Relaxed structures: Ga2AlN3

In Ga2AlN3, one Al atom in 4 was replaced by Ge, Hg or Pb. All runs used one cell of 24 atoms, in which the atoms and the lattice relaxed.

Ge substituting for Al in Ga2AlN3 (Cmc21), 1 in 4, relaxed in PBEsol (VASP):
24
Lattice="-3.1772 -0.0023 5.1802 -3.1772 0.0039 -5.1802 -1.5864 -8.2369 0.0049" pbc="T T T"
N -4.765 -6.4 -3.274
N -3.173 -3.62 -3.2
Ga -3.181 -7.302 -2.583
Ga -4.754 -4.579 -2.578
Al -3.176 -1.835 -2.597
N -3.178 -1.819 -0.691
N -6.35 -7.27 -0.611
N -3.179 -7.275 -0.613
N -4.765 -4.616 -0.619
N -1.587 -4.626 -0.622
Al -4.762 -6.406 -0.003
Al -1.589 -6.418 0.001
Ga -6.356 -3.694 0.02
Ga -3.173 -3.663 -0.027
Ga -4.762 -0.893 -0.018
Ga -1.592 -0.895 -0.016
N -4.764 -6.415 1.904
N -3.176 -3.632 1.954
N -4.778 -0.949 1.963
N -1.574 -0.948 1.964
Ga -3.172 -7.302 2.601
Ga -4.775 -4.59 2.601
Ge -3.176 -1.83 2.585
N -3.177 -1.85 4.508

Hg substituting for Al in Ga2AlN3 (Cmc21), 1 in 4, spin-polarized, relaxed in PBEsol (VASP):
24
Lattice="-3.1813 -0.0076 5.2011 -3.1839 -0.0022 -5.2026 -1.6041 -8.3596 0.004" pbc="T T T"
N -4.76 -6.473 -3.304
N -3.192 -3.689 -3.184
Ga -3.211 -7.403 -2.597
Ga -4.778 -4.674 -2.602
Al -3.183 -1.867 -2.603
N -1.584 -4.698 -0.65
N -3.182 -1.856 -0.673
N -6.372 -7.38 -0.637
N -3.194 -7.373 -0.625
N -4.803 -4.701 -0.643
N -6.367 -1.886 -0.405
Ga -3.193 -3.75 -0.059
Al -4.787 -6.504 -0.01
Al -1.598 -6.498 -0.011
Ga -6.378 -3.763 0.045
Ga -4.767 -0.885 -0.007
Ga -1.601 -0.88 0.002
N -4.803 -6.543 1.904
N -3.204 -3.968 1.853
N -4.955 -0.83 1.921
N -1.406 -0.801 1.93
Ga -3.167 -7.371 2.594
Ga -4.796 -4.709 2.593
Hg -3.17 -1.925 2.597

Pb substituting for Al in Ga2AlN3 (Cmc21), 1 in 4, relaxed in PBEsol (VASP):
24
Lattice="-3.2137 0.0055 5.2288 -3.2101 -0.009 -5.2267 -1.6104 -8.3626 -0.011" pbc="T T T"
N -4.791 -6.482 -3.331
N -3.214 -3.69 -3.19
Ga -3.24 -7.4 -2.62
Ga -4.811 -4.692 -2.627
Al -3.21 -1.843 -2.627
N -4.852 -4.697 -0.659
N -1.586 -4.698 -0.67
N -3.212 -1.847 -0.674
N -6.426 -7.373 -0.648
N -3.218 -7.365 -0.639
N -6.429 -1.882 -0.389
Ga -3.217 -3.767 -0.099
Al -4.826 -6.503 -0.018
Al -1.606 -6.501 -0.019
Ga -4.818 -0.876 0.007
Ga -1.608 -0.87 0.009
Ga -6.432 -3.768 0.063
N -3.229 -3.997 1.822
N -4.844 -6.547 1.903
N -4.995 -0.826 1.942
N -1.41 -0.791 1.938
Ga -3.185 -7.354 2.597
Ga -4.84 -4.719 2.594
Pb -3.199 -1.908 2.616
